Relaxed structures: BiPO4

In BiPO4, one P atom in 6 was replaced by Si, As or Sb. All runs used one cell of 36 atoms, in which the atoms and the lattice relaxed.

BiPO4 (P3121), relaxed in r2SCAN:
{"group": "P3_121", "cell": {"a": 7.003, "c": 6.473}, "sites": [["Bi", "3a", 0, 0.5154, "2/3"], ["O", "6c", 0.1232, 0.4994, 0.0066], ["O", "6c", 0.158, 0.7648, 0.2952], ["P", "3b", 0, 0.5612, "1/6"]]}

BiPO4 (P3121), relaxed in PBEsol:
{"group": "P3_121", "cell": {"a": 7.001, "c": 6.432}, "sites": [["Bi", "3a", 0, 0.4832, "2/3"], ["O", "6c", 0.1265, 0.6302, 0.3264], ["O", "6c", 0.1546, 0.3945, 0.0318], ["P", "3b", 0, 0.4423, "1/6"]]}

BiPO4 (P3121), relaxed in r2SCAN+D3(BJ):
{"group": "P3_121", "cell": {"a": 6.965, "c": 6.453}, "sites": [["Bi", "3a", 0, 0.4811, "2/3"], ["O", "6c", 0.1239, 0.6239, 0.3268], ["O", "6c", 0.1582, 0.3918, 0.0373], ["P", "3b", 0, 0.4377, "1/6"]]}

Si substituting for P in BiPO4 (P3121), 1 in 6, spin-polarized, relaxed in r2SCAN:
{"group": "C2", "cell": {"a": 12.08, "b": 6.995, "c": 13.023, "beta": 90.32}, "sites": [["Bi", "4c", 0.0005, 0.4795, 0.7529], ["Bi", "4c", 0.2418, 0.7564, 0.5826], ["Bi", "4c", 0.2444, 0.7529, 0.0834], ["O", "4c", 0.065, 0.558, 0.5785], ["O", "4c", 0.0664, 0.5744, 0.0874], ["O", "4c", 0.0781, 0.3117, 0.4347], ["O", "4c", 0.0815, 0.3263, 0.9268], ["O", "4c", 0.1058, 0.7261, 0.2796], ["O", "4c", 0.1234, 0.7144, 0.7704], ["O", "4c", 0.1854, 0.3186, 0.2453], ["O", "4c", 0.1952, 0.9561, 0.8995], ["O", "4c", 0.1952, 0.9645, 0.3975], ["O", "4c", 0.198, 0.3024, 0.748], ["O", "4c", 0.2398, 0.127, 0.0858], ["O", "4c", 0.2492, 0.6295, 0.4158], ["P", "2b", 0, 0.4366, 0.5], ["P", "4c", 0.2127, 0.7797, 0.3357], ["P", "4c", 0.2236, 0.7786, 0.8341], ["Si", "2a", 0, 0.4514, 0]]}

Si substituting for P in BiPO4 (P3121), 1 in 6, spin-polarized, relaxed in PBEsol:
{"group": "C2", "cell": {"a": 12.064, "b": 6.995, "c": 12.954, "beta": 90.42}, "sites": [["Bi", "4c", 0.0012, 0.4786, 0.7546], ["Bi", "4c", 0.2414, 0.7561, 0.582], ["Bi", "4c", 0.244, 0.755, 0.0827], ["O", "4c", 0.0664, 0.5626, 0.5785], ["O", "4c", 0.0688, 0.5785, 0.0868], ["O", "4c", 0.0765, 0.3142, 0.4321], ["O", "4c", 0.079, 0.3299, 0.9229], ["O", "4c", 0.1075, 0.7273, 0.2771], ["O", "4c", 0.1258, 0.7159, 0.767], ["O", "4c", 0.1821, 0.3181, 0.2457], ["O", "4c", 0.1952, 0.3051, 0.7474], ["O", "4c", 0.1958, 0.9583, 0.4026], ["O", "4c", 0.1964, 0.9526, 0.9018], ["O", "4c", 0.2374, 0.1228, 0.0863], ["O", "4c", 0.2485, 0.123, 0.5849], ["P", "2b", 0, 0.44, 0.5], ["P", "4c", 0.2143, 0.7774, 0.3361], ["P", "4c", 0.2258, 0.7771, 0.834], ["Si", "2a", 0, 0.455, 0]]}

Si substituting for P in BiPO4 (P3121), 1 in 6, spin-polarized, relaxed in r2SCAN+D3(BJ):
{"group": "C2", "cell": {"a": 12.02, "b": 6.949, "c": 12.986, "beta": 90.32}, "sites": [["Bi", "4c", 0.0007, 0.4762, 0.2527], ["Bi", "4c", 0.24, 0.759, 0.0825], ["Bi", "4c", 0.2431, 0.7547, 0.5832], ["O", "4c", 0.0653, 0.5582, 0.0786], ["O", "4c", 0.0667, 0.5745, 0.5874], ["O", "4c", 0.0783, 0.3105, 0.9344], ["O", "4c", 0.0814, 0.3247, 0.4265], ["O", "4c", 0.1046, 0.727, 0.7794], ["O", "4c", 0.1227, 0.7146, 0.27], ["O", "4c", 0.1856, 0.3201, 0.7456], ["O", "4c", 0.1948, 0.9556, 0.4006], ["O", "4c", 0.1948, 0.966, 0.8977], ["O", "4c", 0.1982, 0.3025, 0.2484], ["O", "4c", 0.2392, 0.1252, 0.5864], ["O", "4c", 0.2488, 0.6293, 0.9158], ["P", "2a", 0, 0.4358, 0], ["P", "4c", 0.212, 0.7804, 0.8356], ["P", "4c", 0.2233, 0.7784, 0.3341], ["Si", "2b", 0, 0.4507, 0.5]]}

As substituting for P in BiPO4 (P3121), 1 in 6, relaxed in r2SCAN:
{"group": "C2", "cell": {"a": 12.234, "b": 7.012, "c": 13.038, "beta": 90.29}, "sites": [["As", "2b", 0, 0.4373, 0.5], ["Bi", "4c", 0.0029, 0.4855, 0.246], ["Bi", "4c", 0.2398, 0.7579, 0.5868], ["Bi", "4c", 0.2456, 0.7557, 0.0841], ["O", "4c", 0.064, 0.5641, 0.0781], ["O", "4c", 0.0645, 0.5719, 0.5888], ["O", "4c", 0.0768, 0.3181, 0.9342], ["O", "4c", 0.082, 0.3019, 0.4267], ["O", "4c", 0.1143, 0.7217, 0.7751], ["O", "4c", 0.1201, 0.7238, 0.2678], ["O", "4c", 0.1855, 0.3025, 0.7457], ["O", "4c", 0.1939, 0.9601, 0.9009], ["O", "4c", 0.1941, 0.3157, 0.2446], ["O", "4c", 0.1995, 0.965, 0.3925], ["O", "4c", 0.2474, 0.6292, 0.4156], ["O", "4c", 0.2484, 0.1272, 0.0853], ["P", "2a", 0, 0.4418, 0], ["P", "4c", 0.2167, 0.7805, 0.8363], ["P", "4c", 0.2211, 0.7798, 0.3326]]}

As substituting for P in BiPO4 (P3121), 1 in 6, relaxed in PBEsol:
{"group": "C2", "cell": {"a": 12.221, "b": 7.006, "c": 12.959, "beta": 90.25}, "sites": [["As", "2b", 0, 0.44, 0.5], ["Bi", "4c", 0.0024, 0.4834, 0.2459], ["Bi", "4c", 0.2396, 0.7587, 0.587], ["Bi", "4c", 0.2444, 0.7564, 0.0843], ["O", "4c", 0.0656, 0.569, 0.0779], ["O", "4c", 0.0657, 0.5767, 0.5889], ["O", "4c", 0.0752, 0.3211, 0.9312], ["O", "4c", 0.0798, 0.3036, 0.4229], ["O", "4c", 0.1166, 0.723, 0.7719], ["O", "4c", 0.1228, 0.7244, 0.2644], ["O", "4c", 0.1822, 0.3033, 0.7454], ["O", "4c", 0.1907, 0.3155, 0.2444], ["O", "4c", 0.1948, 0.9562, 0.9039], ["O", "4c", 0.1997, 0.9616, 0.3955], ["O", "4c", 0.2472, 0.1221, 0.0854], ["O", "4c", 0.2488, 0.6248, 0.4156], ["P", "2a", 0, 0.4454, 0], ["P", "4c", 0.2184, 0.7787, 0.8363], ["P", "4c", 0.2227, 0.7785, 0.3326]]}

As substituting for P in BiPO4 (P3121), 1 in 6, relaxed in r2SCAN+D3(BJ):
{"group": "C2", "cell": {"a": 12.163, "b": 6.973, "c": 12.998, "beta": 90.29}, "sites": [["As", "2b", 0, 0.4357, 0.5], ["Bi", "4c", 0.0029, 0.4821, 0.246], ["Bi", "4c", 0.238, 0.7603, 0.5867], ["Bi", "4c", 0.244, 0.7571, 0.0841], ["O", "4c", 0.0643, 0.5716, 0.589], ["O", "4c", 0.0646, 0.5641, 0.078], ["O", "4c", 0.0767, 0.3169, 0.9335], ["O", "4c", 0.0823, 0.2996, 0.4266], ["O", "4c", 0.1136, 0.7219, 0.7747], ["O", "4c", 0.1194, 0.7251, 0.2671], ["O", "4c", 0.1849, 0.302, 0.7455], ["O", "4c", 0.193, 0.9605, 0.9017], ["O", "4c", 0.1942, 0.3175, 0.2447], ["O", "4c", 0.1995, 0.9662, 0.3928], ["O", "4c", 0.2464, 0.6287, 0.4158], ["O", "4c", 0.2482, 0.1266, 0.0855], ["P", "2a", 0, 0.441, 0], ["P", "4c", 0.2161, 0.781, 0.8364], ["P", "4c", 0.2207, 0.7804, 0.3325]]}

Sb substituting for P in BiPO4 (P3121), 1 in 6, relaxed in r2SCAN:
{"group": "C2", "cell": {"a": 12.384, "b": 7.019, "c": 13.192, "beta": 90.72}, "sites": [["Bi", "4c", 0.0073, 0.491, 0.2401], ["Bi", "4c", 0.2382, 0.7596, 0.5907], ["Bi", "4c", 0.2499, 0.2567, 0.9148], ["O", "4c", 0.0617, 0.5874, 0.6025], ["O", "4c", 0.0675, 0.5658, 0.0751], ["O", "4c", 0.0737, 0.3224, 0.9324], ["O", "4c", 0.0879, 0.2854, 0.4196], ["O", "4c", 0.1047, 0.7218, 0.7886], ["O", "4c", 0.1258, 0.7261, 0.2627], ["O", "4c", 0.1806, 0.2931, 0.745], ["O", "4c", 0.1926, 0.9614, 0.9044], ["O", "4c", 0.2068, 0.3161, 0.2443], ["O", "4c", 0.2078, 0.9621, 0.3891], ["O", "4c", 0.2438, 0.6233, 0.4133], ["O", "4c", 0.2476, 0.1298, 0.0838], ["P", "2a", 0, 0.4451, 0], ["P", "4c", 0.2108, 0.7809, 0.8406], ["P", "4c", 0.2252, 0.7757, 0.3303], ["Sb", "2b", 0, 0.4373, 0.5]]}

Sb substituting for P in BiPO4 (P3121), 1 in 6, relaxed in PBEsol:
{"group": "C2", "cell": {"a": 12.34, "b": 7.014, "c": 13.116, "beta": 90.78}, "sites": [["Bi", "4c", 0.0066, 0.487, 0.2399], ["Bi", "4c", 0.2385, 0.7599, 0.5893], ["Bi", "4c", 0.2478, 0.7569, 0.0851], ["O", "4c", 0.0629, 0.5938, 0.6025], ["O", "4c", 0.0693, 0.5697, 0.0749], ["O", "4c", 0.0722, 0.3247, 0.9296], ["O", "4c", 0.0846, 0.2877, 0.4149], ["O", "4c", 0.1039, 0.7241, 0.7873], ["O", "4c", 0.1296, 0.7246, 0.2597], ["O", "4c", 0.1764, 0.2974, 0.7445], ["O", "4c", 0.1936, 0.9584, 0.9072], ["O", "4c", 0.205, 0.3146, 0.2445], ["O", "4c", 0.2075, 0.9582, 0.3929], ["O", "4c", 0.2472, 0.1251, 0.0836], ["O", "4c", 0.2476, 0.6196, 0.4135], ["P", "2a", 0, 0.4479, 0], ["P", "4c", 0.2112, 0.779, 0.8406], ["P", "4c", 0.2278, 0.7749, 0.3305], ["Sb", "2b", 0, 0.4407, 0.5]]}

Sb substituting for P in BiPO4 (P3121), 1 in 6, relaxed in r2SCAN+D3(BJ):
{"group": "C2", "cell": {"a": 12.288, "b": 6.984, "c": 13.148, "beta": 90.74}, "sites": [["Bi", "4c", 0.0076, 0.487, 0.2401], ["Bi", "4c", 0.236, 0.7621, 0.5903], ["Bi", "4c", 0.2484, 0.7573, 0.0853], ["O", "4c", 0.0606, 0.5878, 0.6028], ["O", "4c", 0.0687, 0.5666, 0.0747], ["O", "4c", 0.0733, 0.3223, 0.9314], ["O", "4c", 0.0883, 0.2822, 0.4196], ["O", "4c", 0.1043, 0.7207, 0.7884], ["O", "4c", 0.1256, 0.7279, 0.2617], ["O", "4c", 0.1788, 0.2911, 0.7441], ["O", "4c", 0.1911, 0.9618, 0.9052], ["O", "4c", 0.2067, 0.319, 0.2444], ["O", "4c", 0.2087, 0.9632, 0.3895], ["O", "4c", 0.2421, 0.6229, 0.4141], ["O", "4c", 0.2463, 0.1301, 0.0837], ["P", "2a", 0, 0.4453, 0], ["P", "4c", 0.2106, 0.7816, 0.8408], ["P", "4c", 0.2252, 0.7761, 0.3304], ["Sb", "2b", 0, 0.4352, 0.5]]}
